Relaxed structures: ZrTiS2Se2

A uniaxial stress strained a sheet of ZrTiS2Se2 along a shortest lattice vector. Positive strain is tensile. The atoms and the rest of the lattice relaxed, so that the only stress is the imposed one.

A sheet of ZrTiS2Se2, relaxed in PBE (VASP):
6
Lattice="3.6179 0 0 0 6.2626 0 0 0 16.0688" pbc="T T F"
Se 1.809 0.991 6.536
Se 0 4.237 6.515
Ti 0 6.255 8.124
Zr 1.809 3.129 8.194
S 1.809 5.317 9.48
S 0 1.991 9.556

A sheet of ZrTiS2Se2, relaxed in r2SCAN (GPAW):
6
Lattice="3.6274 0 0 0 6.2814 0 0 0 16.0688" pbc="T T F"
Se 0 4.249 6.541
Se 1.814 0.994 6.559
Ti 0 6.273 8.113
Zr 1.814 3.14 8.189
S 0 1.998 9.536
S 1.814 5.33 9.467

A sheet of ZrTiS2Se2, +0.5% uniaxial strain along a shortest lattice vector, relaxed in PBEsol (GPAW):
6
Lattice="3.5674 0 0 0 6.1439 0 0 0 16.0688" pbc="T T F"
Se 1.784 0.965 6.539
Se 0 4.155 6.514
Ti 0 6.14 8.129
Zr 1.784 3.07 8.184
S 1.784 5.218 9.483
S 0 1.954 9.557

A sheet of ZrTiS2Se2, +0.5% uniaxial strain along a shortest lattice vector, relaxed in PBE (VASP):
6
Lattice="3.6362 0 0 0 6.2561 0 0 0 16.0688" pbc="T T F"
Se 1.818 0.988 6.539
Se 0 4.231 6.519
Ti 0 6.246 8.124
Zr 1.818 3.124 8.194
S 1.818 5.314 9.476
S 0 1.992 9.552

A sheet of ZrTiS2Se2, +0.5% uniaxial strain along a shortest lattice vector, relaxed in r2SCAN (GPAW):
6
Lattice="3.6456 0 0 0 6.275 0 0 0 16.0688" pbc="T T F"
Se 0 4.243 6.544
Se 1.823 0.992 6.562
Ti 0 6.265 8.113
Zr 1.823 3.136 8.19
S 0 1.999 9.533
S 1.823 5.328 9.463

A sheet of ZrTiS2Se2, +1% uniaxial strain along a shortest lattice vector, relaxed in PBEsol (GPAW):
6
Lattice="3.5851 0 0 0 6.1368 0 0 0 16.0688" pbc="T T F"
Se 1.793 0.965 6.541
Se 0 4.15 6.518
Ti 0 6.128 8.127
Zr 1.793 3.062 8.186
S 1.793 5.217 9.478
S 0 1.957 9.554

A sheet of ZrTiS2Se2, +1% uniaxial strain along a shortest lattice vector, relaxed in PBE (VASP):
6
Lattice="3.6543 0 0 0 6.2498 0 0 0 16.0688" pbc="T T F"
Se 1.827 0.987 6.541
Se 0 4.225 6.523
Ti 0 6.238 8.124
Zr 1.827 3.119 8.195
S 0 1.994 9.55
S 1.827 5.312 9.473

A sheet of ZrTiS2Se2, +1% uniaxial strain along a shortest lattice vector, relaxed in r2SCAN (GPAW):
6
Lattice="3.6637 0 0 0 6.2685 0 0 0 16.0688" pbc="T T F"
Se 0 4.237 6.548
Se 1.832 0.99 6.564
Ti 0 6.257 8.113
Zr 1.832 3.131 8.191
S 0 2 9.53
S 1.832 5.325 9.46

A sheet of ZrTiS2Se2, +2% uniaxial strain along a shortest lattice vector, relaxed in PBEsol (GPAW):
6
Lattice="3.6206 0 0 0 6.1255 0 0 0 16.0688" pbc="T T F"
Se 1.81 0.957 6.547
Se 0 4.136 6.526
Ti 0 6.118 8.129
Zr 1.81 3.057 8.185
S 0 1.959 9.547
S 1.81 5.212 9.472

A sheet of ZrTiS2Se2, +2% uniaxial strain along a shortest lattice vector, relaxed in PBE (VASP):
6
Lattice="3.6905 0 0 0 6.2359 0 0 0 16.0688" pbc="T T F"
Se 1.845 0.983 6.545
Se 0 4.213 6.53
Ti 0 6.22 8.125
Zr 1.845 3.108 8.196
S 0 1.996 9.544
S 1.845 5.306 9.465

A sheet of ZrTiS2Se2, +2% uniaxial strain along a shortest lattice vector, relaxed in r2SCAN (GPAW):
6
Lattice="3.7 0 0 0 6.2556 0 0 0 16.0688" pbc="T T F"
Se 1.85 0.985 6.568
Se 0 4.225 6.555
Ti 0 6.242 8.114
Zr 1.85 3.121 8.191
S 0 2.002 9.524
S 1.85 5.32 9.453

A sheet of ZrTiS2Se2, +2% uniaxial strain along a shortest lattice vector, other dimensions held, relaxed in PBEsol (GPAW):
6
Lattice="3.6206 0 0 0 6.1506 0 0 0 16.0688" pbc="T T F"
Se 0 4.155 6.529
Se 1.81 0.962 6.55
Ti 0 6.144 8.129
Zr 1.81 3.071 8.185
S 0 1.965 9.543
S 1.81 5.231 9.468

A sheet of ZrTiS2Se2, +2% uniaxial strain along a shortest lattice vector, other dimensions held, relaxed in PBE (VASP):
6
Lattice="3.6905 0 0 0 6.2626 0 0 0 16.0688" pbc="T T F"
Se 1.845 0.987 6.549
Se 0 4.232 6.534
Ti 0 6.249 8.126
Zr 1.845 3.123 8.196
S 0 2.002 9.539
S 1.845 5.326 9.462

A sheet of ZrTiS2Se2, +2% uniaxial strain along a shortest lattice vector, other dimensions held, relaxed in r2SCAN (GPAW):
6
Lattice="3.7 0 0 0 6.2819 0 0 0 16.0688" pbc="T T F"
Se 1.85 0.987 6.573
Se 0 4.241 6.557
Ti 0 6.273 8.115
Zr 1.85 3.139 8.189
S 0 2.008 9.519
S 1.85 5.338 9.451
